Relaxed structures: TiNb2CN2

A uniaxial stress strained TiNb2CN2 along [11-20]. Positive strain is tensile. The atoms and the rest of the lattice relaxed, so that the only stress is the imposed one.

TiNb2CN2 (P3m1), unstable to distortion according to a learned potential, relaxed in PBEsol (VASP):
{"group": "P3m1", "cell": {"a": 3.067, "c": 7.59}, "sites": [["C", "1b", "1/3", "2/3", 0.6595], ["N", "1a", 0, 0, 0.0017], ["N", "1c", "2/3", "1/3", 0.3398], ["Nb", "1b", "1/3", "2/3", 0.1698], ["Nb", "1c", "2/3", "1/3", 0.8278], ["Ti", "1a", 0, 0, 0.5013]]}

TiNb2CN2 (P3m1), -2.4% uniaxial strain along [11-20], relaxed in r2SCAN (VASP):
{"group": "Cm", "cell": {"a": 5.361, "b": 3.009, "c": 7.767, "beta": 90.54}, "sites": [["C", "2a", 0.1652, 0.5, 0.3415], ["N", "2a", 0.3356, 0, 0.6587], ["N", "2a", 0.4994, 0.5, 0.9991], ["Nb", "2a", 0.1683, 0.5, 0.8296], ["Nb", "2a", 0.3314, 0, 0.1748], ["Ti", "2a", 0.0002, 0, 0.4964]]}

TiNb2CN2 (P3m1), -2.4% uniaxial strain along [11-20], relaxed in PBEsol (VASP):
{"group": "Cm", "cell": {"a": 5.33, "b": 2.993, "c": 7.681, "beta": 90.56}, "sites": [["C", "2a", 0.1655, 0.5, 0.3414], ["N", "2a", 0.3351, 0, 0.6588], ["N", "2a", 0.4995, 0.5, 0.999], ["Nb", "2a", 0.1679, 0.5, 0.8295], ["Nb", "2a", 0.3317, 0, 0.1735], ["Ti", "2a", 0.0003, 0, 0.4978]]}

TiNb2CN2 (P3m1), -1.2% uniaxial strain along [11-20], relaxed in r2SCAN (VASP):
{"group": "Cm", "cell": {"a": 5.349, "b": 3.046, "c": 7.73, "beta": 90.25}, "sites": [["C", "2a", 0.166, 0.5, 0.3411], ["N", "2a", 0.3344, 0, 0.6594], ["N", "2a", 0.4997, 0.5, 0.9987], ["Nb", "2a", 0.1675, 0.5, 0.8299], ["Nb", "2a", 0.3324, 0, 0.1743], ["Ti", "2a", 0, 0, 0.4966]]}

TiNb2CN2 (P3m1), -1.2% uniaxial strain along [11-20], relaxed in PBEsol (VASP):
{"group": "Cm", "cell": {"a": 5.32, "b": 3.03, "c": 7.638, "beta": 90.29}, "sites": [["C", "2a", 0.166, 0.5, 0.341], ["N", "2a", 0.3343, 0, 0.6594], ["N", "2a", 0.4998, 0.5, 0.9987], ["Nb", "2a", 0.1674, 0.5, 0.8298], ["Nb", "2a", 0.3324, 0, 0.1729], ["Ti", "2a", 0.0001, 0, 0.4982]]}

TiNb2CN2 (P3m1), +1.2% uniaxial strain along [11-20], relaxed in r2SCAN (VASP):
{"group": "Cm", "cell": {"a": 5.333, "b": 3.12, "c": 7.635, "beta": 90.23}, "sites": [["C", "2a", 0.3327, 0, 0.3401], ["N", "2a", 0.1676, 0.5, 0.6611], ["N", "2a", 0.4998, 0.5, 0.9978], ["Nb", "2a", 0.1658, 0.5, 0.1729], ["Nb", "2a", 0.3342, 0, 0.8307], ["Ti", "2a", 0.5, 0.5, 0.4975]]}

TiNb2CN2 (P3m1), +1.2% uniaxial strain along [11-20], relaxed in PBEsol (VASP):
{"group": "Cm", "cell": {"a": 5.302, "b": 3.103, "c": 7.548, "beta": 90.25}, "sites": [["C", "2a", 0.3328, 0, 0.3401], ["N", "2a", 0.1674, 0.5, 0.6608], ["N", "2a", 0.4998, 0.5, 0.9979], ["Nb", "2a", 0.166, 0.5, 0.1717], ["Nb", "2a", 0.334, 0, 0.8305], ["Ti", "2a", 0, 0, 0.499]]}

TiNb2CN2 (P3m1), +2.4% uniaxial strain along [11-20], relaxed in r2SCAN (VASP):
{"group": "Cm", "cell": {"a": 5.325, "b": 3.157, "c": 7.595, "beta": 90.41}, "sites": [["C", "2a", 0.3321, 0, 0.3397], ["N", "2a", 0.1684, 0.5, 0.6618], ["N", "2a", 0.4996, 0.5, 0.9973], ["Nb", "2a", 0.1652, 0.5, 0.1724], ["Nb", "2a", 0.3349, 0, 0.831], ["Ti", "2a", 0.4998, 0.5, 0.4978]]}

TiNb2CN2 (P3m1), +2.4% uniaxial strain along [11-20], relaxed in PBEsol (VASP):
{"group": "Cm", "cell": {"a": 5.292, "b": 3.14, "c": 7.511, "beta": 90.46}, "sites": [["C", "2a", 0.3323, 0, 0.3398], ["N", "2a", 0.1681, 0.5, 0.6614], ["N", "2a", 0.4997, 0.5, 0.9977], ["Nb", "2a", 0.1655, 0.5, 0.1713], ["Nb", "2a", 0.3345, 0, 0.8307], ["Ti", "2a", 0.4999, 0.5, 0.4992]]}

TiNb2CN2 (P3m1), +2.4% uniaxial strain along [11-20], other dimensions held, relaxed in r2SCAN (VASP):
{"group": "Cm", "cell": {"a": 5.34, "b": 3.157, "c": 7.684, "beta": 90.0}, "sites": [["C", "2a", 0.3319, 0, 0.6604], ["N", "2a", 0.1684, 0.5, 0.3382], ["N", "2a", 0.4998, 0.5, 0.0025], ["Nb", "2a", 0.1659, 0.5, 0.8269], ["Nb", "2a", 0.335, 0, 0.1691], ["Ti", "2a", 0.4989, 0.5, 0.503]]}

TiNb2CN2 (P3m1), +2.4% uniaxial strain along [11-20], other dimensions held, relaxed in PBEsol (VASP):
{"group": "Cm", "cell": {"a": 5.312, "b": 3.14, "c": 7.59, "beta": 90.0}, "sites": [["C", "2a", 0.3321, 0, 0.6604], ["N", "2a", 0.1682, 0.5, 0.3384], ["N", "2a", 0.4999, 0.5, 0.0023], ["Nb", "2a", 0.166, 0.5, 0.8283], ["Nb", "2a", 0.3347, 0, 0.1692], ["Ti", "2a", 0.4991, 0.5, 0.5014]]}
